Relaxed structures: AcLa2O4I

In AcLa2O4I, a fraction x of the I atoms was replaced by Br. Every composition used one cell of 16 atoms with 2 of these sites, and the atoms and the lattice relaxed.

AcLa2O4I (P4/mmm), relaxed in HSE06 (VASP):
{"group": "P4/mmm", "cell": {"a": 4.181, "c": 9.967}, "sites": [["Ac", "1c", 0.5, 0.5, 0], ["I", "1d", 0.5, 0.5, 0.5], ["La", "2g", 0, 0, 0.2542], ["O", "4i", 0, 0.5, 0.1556]]}

AcLa2O4I (P4/mmm), relaxed in PBEsol (VASP):
{"group": "P4/mmm", "cell": {"a": 4.148, "c": 9.731}, "sites": [["Ac", "1c", 0.5, 0.5, 0], ["I", "1d", 0.5, 0.5, 0.5], ["La", "2g", 0, 0, 0.2605], ["O", "4i", 0, 0.5, 0.1583]]}

AcLa2O4I (P4/mmm), relaxed in r2SCAN (VASP):
{"group": "P4/mmm", "cell": {"a": 4.192, "c": 9.902}, "sites": [["Ac", "1c", 0.5, 0.5, 0], ["I", "1d", 0.5, 0.5, 0.5], ["La", "2g", 0, 0, 0.2571], ["O", "4i", 0, 0.5, 0.1571]]}

Ac2La4O8IBr (I4/mmm), relaxed in PBEsol (VASP):
{"group": "I4/mmm", "cell": {"a": 5.842, "c": 19.265}, "sites": [["Ac", "4e", 0, 0, 0.2501], ["Br", "2b", 0, 0, 0.5], ["I", "2a", 0, 0, 0], ["La", "8g", 0, 0.5, 0.1177], ["O", "16m", 0.2499, 0.2499, 0.1698]]}

AcLa2O4Br (P4/mmm), relaxed in HSE06 (VASP):
{"group": "P4/mmm", "cell": {"a": 4.146, "c": 9.716}, "sites": [["Ac", "1c", 0.5, 0.5, 0], ["Br", "1d", 0.5, 0.5, 0.5], ["La", "2g", 0, 0, 0.2634], ["O", "4i", 0, 0.5, 0.1605]]}

AcLa2O4Br (P4/mmm), relaxed in PBEsol (VASP):
{"group": "P4/mmm", "cell": {"a": 4.111, "c": 9.505}, "sites": [["Ac", "1c", 0.5, 0.5, 0], ["Br", "1d", 0.5, 0.5, 0.5], ["La", "2g", 0, 0, 0.2697], ["O", "4i", 0, 0.5, 0.1631]]}

AcLa2O4Br (P4/mmm), relaxed in r2SCAN (VASP):
{"group": "P4/mmm", "cell": {"a": 4.153, "c": 9.639}, "sites": [["Ac", "1c", 0.5, 0.5, 0], ["Br", "1d", 0.5, 0.5, 0.5], ["La", "2g", 0, 0, 0.2672], ["O", "4i", 0, 0.5, 0.1624]]}
